Crystal record: WHfSi2 (Imm2)

WHfSi2 was built from WTiSi2 (Pmm2; itself made from TiSi by substitution) by replacing Ti by Hf.

Method
We optimised the atoms and lattice with plane-wave r2SCAN in our DFT code, keeping the symmetry. For comparison we relaxed it with the hybrid HSE06 (our DFT code).

Computing times, on virtual CPUs of a shared AMD EPYC server
Method | k-points | One run
r2SCAN (our DFT code) | 14×14×14 | 2.4 min on 1 CPU
r2SCAN (VASP) | 14×14×14 | not given
rMS-RPBEl (VASP) | 14×14×14 | not given
r2SCAN+D3(BJ)-ATM+SOC (our DFT code) | 14×14×14 | 2.7 min on 2 CPUs
HSE06 (our DFT code) | 11×11×11 | 63 s on 8 CPUs
HISS (our DFT code) | 11×11×11 | 55 s on 8 CPUs
One run is the wall time to compute the 4-atom cell from scratch, at fixed geometry with those k-points, plus any analysis of its bands, orbitals and charges, which differs between methods.

The plasma energy is the unscreened one, from the bands' slopes on the Fermi surface, which was sampled on a fine grid of its own, and not on the k-mesh. It is not the plasmon's energy, which is shifted by transitions between bands. Among metals that have been measured, Drude fits to optical data mostly come within 10% of such values for simple and noble metals. They are up to about 40% lower for transition metals and their compounds, and lower still for strongly correlated ones. The mean over directions is a root mean square. Spin-orbit coupling can matter with Hf and W: in tests on metals with 5d elements, it lowered the plasma energy by 5% typically and 17% at most. The product ρλ of resistivity and mean free path follows from the Fermi surface alone, which was sampled on a fine grid of its own, and not on the k-mesh. It assumes one mean free path λ for all electrons, and gives neither ρ nor λ by itself. The smaller it is, the less resistivity a thin film's or wire's surfaces add. As a guide to real films it is rough: among metals that have been measured, fits to resistivity against thickness match it for some, and are larger for most, at times tenfold. The mean over directions is a harmonic one. Spin-orbit coupling can matter with Hf and W: in tests on W and Pt, it raised ρλ by 10 to 25%. HSE06 tends to make a metal's bands too wide and its moments too large, so a GGA is often nearer to measurement.

Properties
Property | r2SCAN | HSE06
Formation energy (eV/atom) | −0.172 | −0.195
Volume per atom (Å³) | 16.14 | 16.11
Drude plasma energy (mean over directions), in eV | 4.30 | n/a
Resistivity times mean free path, ρλ (mean over directions), in 10⁻¹⁶ Ω m² | 15.9 | n/a

It has no band gap in r2SCAN, and the states at the Fermi level are mainly Hf d and W d. It has none in HSE06 or HISS either.

Stability
At 0 K, PBEsol in our DFT code finds no imaginary vibration at the zone centre, though the machine-learned potential SevenNet-l3i5 finds it unstable, with imaginary vibration at the zone centre (down to 64i cm⁻¹).

Structure
data_WHfSi2
_symmetry_space_group_name_H-M 'Imm2'
_symmetry_Int_Tables_number 44
_cell_length_a 3.241
_cell_length_b 7.813
_cell_length_c 5.099
_cell_angle_alpha 90
_cell_angle_beta 90
_cell_angle_gamma 90
loop_
_atom_site_label
_atom_site_fract_x
_atom_site_fract_y
_atom_site_fract_z
Si1 0 0.2362 0.6186
Hf1 0 0 0.9886
W1 0.5 0 0.4772